Relaxed structures: K2Na2OBr2

In K2Na2OBr2, every Br atom was replaced by Cl or I. Each began in the structure of K2Na2OBr2, and the atoms and the lattice relaxed within its symmetry.

K2Na2OBr2 (I4/mmm), unstable to distortion according to a learned potential, relaxed in PBEsol (Quantum ESPRESSO):
{"group": "I4/mmm", "cell": {"a": 5.161, "c": 14.419}, "sites": [["Br", "4e", 0, 0, 0.3482], ["K", "4c", 0, 0.5, 0], ["Na", "4e", 0, 0, 0.1533], ["O", "2a", 0, 0, 0]]}

K2Na2OCl2 (I4/mmm), held on the lattice of K2Na2OBr2, relaxed in PBEsol (Quantum ESPRESSO):
{"group": "I4/mmm", "cell": {"a": 5.161, "c": 14.421}, "sites": [["Cl", "4e", 0, 0, 0.3473], ["K", "4c", 0, 0.5, 0], ["Na", "4e", 0, 0, 0.1567], ["O", "2a", 0, 0, 0]]}
